Relaxed structures: MgNiSi

In MgNiSi, one Ni atom in 8 was replaced by Fe, Co or Cu. All runs used one cell of 24 atoms, in which the atoms and the lattice relaxed.

MgNiSi (Pnma), relaxed in HSE06:
{"group": "Pnma", "cell": {"a": 6.341, "b": 3.98, "c": 6.692}, "sites": [["Mg", "4c", 0.0075, 0.75, 0.1865], ["Ni", "4c", 0.1545, 0.25, 0.4432], ["Si", "4c", 0.2014, 0.75, 0.6164]]}

MgNiSi (Pnma), relaxed in HISS:
{"group": "Pnma", "cell": {"a": 6.319, "b": 3.969, "c": 6.657}, "sites": [["Mg", "4c", 0.0092, 0.25, 0.1872], ["Ni", "4c", 0.1533, 0.75, 0.4442], ["Si", "4c", 0.2008, 0.25, 0.6167]]}

Fe substituting for Ni in MgNiSi (Pnma), 1 in 8, relaxed in r2SCAN:
24
Lattice="-6.3699 3.9439 0.0008 6.3699 3.9439 -0.0008 0.0008 -3.9439 -6.6965" pbc="T T T"
Ni -4.148 0.986 -6.323
Ni 2.246 0.986 -6.327
Si 4.494 0.986 -5.898
Si -1.883 0.986 -5.825
Mg -0.036 -0.992 -5.462
Mg -0.036 2.964 -5.462
Mg -3.216 2.958 -4.58
Mg 3.154 2.958 -4.581
Si -5.074 0.986 -4.152
Si 1.274 0.986 -4.166
Fe -0.945 0.986 -3.713
Ni -0.957 4.93 -3.711
Ni 0.958 -0.988 -2.986
Ni 0.958 2.96 -2.986
Si -1.306 2.921 -2.576
Si 5.064 2.994 -2.577
Mg -3.155 0.986 -2.118
Mg 3.227 0.986 -2.104
Mg 0.037 0.986 -1.226
Mg 0.009 4.93 -1.236
Si -4.479 2.953 -0.801
Si 1.891 2.963 -0.802
Ni -2.218 2.966 -0.373
Ni 4.152 2.95 -0.373

Fe substituting for Ni in MgNiSi (Pnma), 1 in 8, relaxed in PBEsol:
24
Lattice="-6.3532 3.9446 0.001 6.3532 3.9446 -0.001 0.0011 -3.9446 -6.673" pbc="T T T"
Ni -4.142 0.986 -6.304
Ni 2.234 0.986 -6.305
Si 4.482 0.986 -5.878
Si -1.881 0.986 -5.804
Mg -0.034 -0.99 -5.449
Mg -0.034 2.962 -5.449
Mg -3.206 2.96 -4.557
Mg 3.147 2.957 -4.558
Si 1.271 0.986 -4.152
Si -5.062 0.986 -4.14
Fe -0.947 0.986 -3.698
Ni -0.96 4.931 -3.697
Ni 0.959 -0.989 -2.975
Ni 0.959 2.961 -2.975
Si -1.3 2.923 -2.562
Si 5.053 2.994 -2.563
Mg -3.148 0.986 -2.117
Mg 3.218 0.986 -2.105
Mg 0.037 0.986 -1.217
Mg 0.007 4.931 -1.223
Si -4.465 2.954 -0.801
Si 1.888 2.963 -0.802
Ni 4.145 2.949 -0.372
Ni -2.208 2.968 -0.371

Fe substituting for Ni in MgNiSi (Pnma), 1 in 8, relaxed in HSE06:
24
Lattice="-6.3619 3.9559 -0.0016 6.3619 3.9559 0.0016 -0.0016 -3.9559 -6.6729" pbc="T T T"
Ni -4.136 0.989 -6.302
Ni 2.246 0.989 -6.308
Si 4.478 0.989 -5.875
Si -1.888 0.989 -5.79
Mg -0.055 -0.996 -5.438
Mg -0.055 2.974 -5.438
Mg -3.232 2.971 -4.568
Mg 3.129 2.963 -4.567
Si 1.248 0.989 -4.152
Si -5.078 0.989 -4.136
Fe -0.946 0.989 -3.692
Ni -0.952 4.945 -3.687
Ni 0.951 -0.989 -2.986
Ni 0.951 2.967 -2.986
Si -1.302 2.92 -2.586
Si 5.059 3.014 -2.584
Mg -3.138 0.989 -2.114
Mg 3.242 0.989 -2.088
Mg 0.054 0.989 -1.225
Mg 0.02 4.945 -1.234
Si -4.458 2.962 -0.795
Si 1.904 2.972 -0.793
Ni -2.21 2.975 -0.366
Ni 4.151 2.959 -0.365

Fe substituting for Ni in MgNiSi (Pnma), 1 in 8, relaxed in HISS:
24
Lattice="-6.3433 3.9439 -0.0031 6.3433 3.9439 0.0031 -0.0032 -3.9439 -6.6392" pbc="T T T"
Ni -4.119 0.986 -6.271
Ni 2.247 0.986 -6.278
Si -1.888 0.986 -5.763
Si 4.461 0.986 -5.843
Mg -0.066 -0.994 -5.404
Mg -0.066 2.966 -5.404
Mg -3.233 2.962 -4.548
Mg 3.11 2.954 -4.545
Si -5.068 0.986 -4.112
Si 1.235 0.986 -4.129
Fe -0.946 0.986 -3.673
Ni -0.942 4.93 -3.663
Ni 0.94 -0.985 -2.975
Ni 0.94 2.957 -2.975
Si -1.3 2.91 -2.581
Si 5.044 3.006 -2.578
Mg -3.12 0.986 -2.103
Mg 3.245 0.986 -2.067
Mg 0.064 0.986 -1.227
Mg 0.03 4.93 -1.236
Si -4.437 2.953 -0.791
Si 1.906 2.963 -0.787
Ni -2.209 2.963 -0.36
Ni 4.134 2.953 -0.357

Co substituting for Ni in MgNiSi (Pnma), 1 in 8, relaxed in r2SCAN:
24
Lattice="-6.3604 3.9484 0.0009 6.3604 3.9484 -0.0009 0.0009 -3.9484 -6.6939" pbc="T T T"
Ni -4.142 0.987 -6.317
Ni 2.215 0.987 -6.318
Si 4.478 0.987 -5.903
Si -1.877 0.987 -5.847
Mg -0.037 -0.991 -5.456
Mg -0.037 2.965 -5.456
Mg -3.215 2.965 -4.586
Mg 3.146 2.958 -4.587
Si 1.272 0.987 -4.151
Si -5.067 0.987 -4.146
Co -0.955 0.987 -3.711
Ni -0.968 4.936 -3.719
Ni 0.966 -0.989 -2.977
Ni 0.966 2.964 -2.977
Si -1.296 2.934 -2.569
Si 5.065 2.988 -2.57
Mg -3.146 0.987 -2.11
Mg 3.221 0.987 -2.106
Mg 0.038 0.987 -1.233
Mg 0.015 4.936 -1.236
Si -4.472 2.959 -0.796
Si 1.889 2.964 -0.797
Ni -2.205 2.969 -0.378
Ni 4.155 2.954 -0.379

Co substituting for Ni in MgNiSi (Pnma), 1 in 8, relaxed in PBEsol:
24
Lattice="-6.3443 3.9508 0 6.3443 3.9508 0 0 -3.9508 -6.6676" pbc="T T T"
Ni -4.136 0.988 -6.296
Ni 2.204 0.988 -6.295
Si 4.465 0.988 -5.879
Si -1.876 0.988 -5.822
Mg -0.037 -0.99 -5.44
Mg -0.037 2.965 -5.44
Mg -3.207 2.967 -4.562
Mg 3.138 2.959 -4.562
Si -5.056 0.988 -4.133
Si 1.268 0.988 -4.135
Co -0.956 0.988 -3.695
Ni -0.97 4.938 -3.704
Ni 0.968 -0.99 -2.965
Ni 0.968 2.966 -2.965
Si -1.291 2.937 -2.557
Si 5.053 2.989 -2.557
Mg -3.139 0.988 -2.11
Mg 3.212 0.988 -2.105
Mg 0.038 0.988 -1.223
Mg 0.014 4.938 -1.224
Si -4.459 2.96 -0.796
Si 1.885 2.966 -0.796
Ni -2.197 2.972 -0.376
Ni 4.147 2.954 -0.376

Co substituting for Ni in MgNiSi (Pnma), 1 in 8, relaxed in HSE06:
24
Lattice="-6.3556 3.9622 0.0004 6.3556 3.9622 -0.0004 0.0004 -3.9622 -6.6689" pbc="T T T"
Ni -4.134 0.991 -6.295
Ni 2.21 0.991 -6.297
Si 4.463 0.991 -5.886
Si -1.883 0.991 -5.815
Mg -0.053 -0.996 -5.435
Mg -0.053 2.977 -5.435
Mg -3.232 2.977 -4.574
Mg 3.124 2.966 -4.575
Si -5.074 0.991 -4.13
Si 1.249 0.991 -4.135
Co -0.952 0.991 -3.684
Ni -0.968 4.953 -3.697
Ni 0.962 -0.993 -2.975
Ni 0.962 2.974 -2.975
Si -1.288 2.935 -2.57
Si 5.068 3.008 -2.57
Mg -3.128 0.991 -2.1
Mg 3.238 0.991 -2.092
Mg 0.059 0.991 -1.229
Mg 0.027 4.953 -1.231
Si -4.453 2.969 -0.791
Si 1.903 2.975 -0.791
Ni -2.199 2.98 -0.372
Ni 4.157 2.963 -0.373

Co substituting for Ni in MgNiSi (Pnma), 1 in 8, relaxed in HISS:
24
Lattice="-6.3349 3.9505 -0.0009 6.3349 3.9505 0.0009 -0.001 -3.9505 -6.634" pbc="T T T"
Ni -4.117 0.988 -6.265
Ni 2.21 0.988 -6.268
Si 4.445 0.988 -5.852
Si -1.882 0.988 -5.783
Mg -0.064 -0.994 -5.403
Mg -0.064 2.969 -5.403
Mg -3.232 2.969 -4.556
Mg 3.103 2.957 -4.555
Si -5.064 0.988 -4.109
Si 1.235 0.988 -4.115
Co -0.944 0.988 -3.657
Ni -0.96 4.938 -3.671
Ni 0.95 -0.989 -2.967
Ni 0.95 2.965 -2.967
Si -1.281 2.924 -2.56
Si 5.053 3.002 -2.559
Mg -3.108 0.988 -2.085
Mg 3.24 0.988 -2.072
Mg 0.07 0.988 -1.227
Mg 0.036 4.938 -1.229
Si -4.432 2.96 -0.788
Si 1.903 2.966 -0.787
Ni -2.197 2.97 -0.365
Ni 4.138 2.955 -0.364

Cu substituting for Ni in MgNiSi (Pnma), 1 in 8, relaxed in r2SCAN:
24
Lattice="-6.3482 3.9662 0.0048 6.3482 3.9662 -0.0048 0.005 -3.9662 -6.7628" pbc="T T T"
Ni -4.18 0.992 -6.353
Ni 2.205 0.992 -6.366
Si -1.894 0.992 -6.065
Si 4.477 0.992 -5.966
Mg -0.008 -0.994 -5.509
Mg -0.008 2.977 -5.509
Mg -3.191 2.965 -4.641
Mg 3.157 2.984 -4.646
Si 1.337 0.992 -4.167
Si -5.051 0.992 -4.149
Cu -1.025 0.992 -3.805
Ni -0.98 4.958 -3.774
Ni 0.988 -0.985 -2.981
Ni 0.988 2.968 -2.981
Si 5.05 2.934 -2.57
Si -1.298 3.015 -2.565
Mg -3.154 0.992 -2.105
Mg 3.187 0.992 -2.116
Mg 0.021 0.992 -1.26
Mg 0.062 4.958 -1.269
Si -4.466 2.977 -0.779
Si 1.883 2.972 -0.784
Ni -2.194 2.958 -0.393
Ni 4.154 2.992 -0.398

Cu substituting for Ni in MgNiSi (Pnma), 1 in 8, relaxed in PBEsol:
24
Lattice="-6.3269 3.9671 0.0057 6.3269 3.9671 -0.0057 0.006 -3.9671 -6.7408" pbc="T T T"
Ni -4.171 0.992 -6.333
Ni 2.194 0.992 -6.349
Si -1.889 0.992 -6.044
Si 4.46 0.992 -5.942
Mg -0.006 -0.994 -5.498
Mg -0.006 2.977 -5.498
Mg -3.178 2.965 -4.619
Mg 3.149 2.986 -4.625
Si 1.33 0.992 -4.158
Si -5.036 0.992 -4.138
Cu -1.026 0.992 -3.792
Ni -0.981 4.959 -3.758
Ni 0.989 -0.985 -2.974
Ni 0.989 2.969 -2.974
Si 5.037 2.936 -2.559
Si -1.29 3.014 -2.553
Mg -3.145 0.992 -2.104
Mg 3.176 0.992 -2.117
Mg 0.06 4.959 -1.257
Mg 0.018 0.992 -1.249
Si -4.449 2.978 -0.78
Si 1.878 2.972 -0.785
Ni -2.181 2.955 -0.389
Ni 4.146 2.995 -0.395

Cu substituting for Ni in MgNiSi (Pnma), 1 in 8, relaxed in HSE06:
24
Lattice="-6.3379 3.9875 0.0098 6.3379 3.9875 -0.0098 0.0103 -3.9875 -6.7561" pbc="T T T"
Ni 2.21 0.997 -6.373
Ni -4.186 0.997 -6.345
Si -1.906 0.997 -6.084
Si 4.461 0.997 -5.962
Mg -0.014 -1 -5.503
Mg -0.014 2.994 -5.503
Mg -3.192 2.975 -4.635
Mg 3.146 3.007 -4.645
Si 1.341 0.997 -4.165
Si -5.054 0.997 -4.127
Cu -1.035 0.997 -3.801
Ni -0.979 4.984 -3.761
Ni 0.992 -0.984 -2.985
Ni 0.992 2.977 -2.985
Si 5.057 2.94 -2.568
Si -1.281 3.041 -2.558
Mg -3.133 0.997 -2.092
Mg 3.193 0.997 -2.115
Mg 0.032 0.997 -1.262
Mg 0.085 4.984 -1.273
Si -4.445 2.995 -0.771
Si 1.893 2.986 -0.781
Ni -2.187 2.97 -0.384
Ni 4.151 3.011 -0.394

Cu substituting for Ni in MgNiSi (Pnma), 1 in 8, relaxed in HISS:
24
Lattice="-6.3173 3.9764 0.0097 6.3173 3.9764 -0.0097 0.0102 -3.9764 -6.7238" pbc="T T T"
Ni 2.211 0.994 -6.351
Ni -4.167 0.994 -6.322
Si -1.903 0.994 -6.057
Si 4.442 0.994 -5.931
Mg -0.023 -0.998 -5.473
Mg -0.023 2.986 -5.473
Mg -3.19 2.964 -4.616
Mg 3.128 3 -4.626
Si -5.042 0.994 -4.108
Si 1.337 0.994 -4.147
Cu -1.026 0.994 -3.777
Ni -0.969 4.971 -3.736
Ni 0.982 -0.98 -2.977
Ni 0.982 2.968 -2.977
Si 5.044 2.929 -2.552
Si -1.273 3.035 -2.542
Mg -3.114 0.994 -2.077
Mg 3.19 0.994 -2.103
Mg 0.041 0.994 -1.261
Mg 0.096 4.971 -1.273
Si -4.428 2.987 -0.769
Si 1.89 2.977 -0.779
Ni -2.189 2.963 -0.375
Ni 4.129 3.002 -0.385
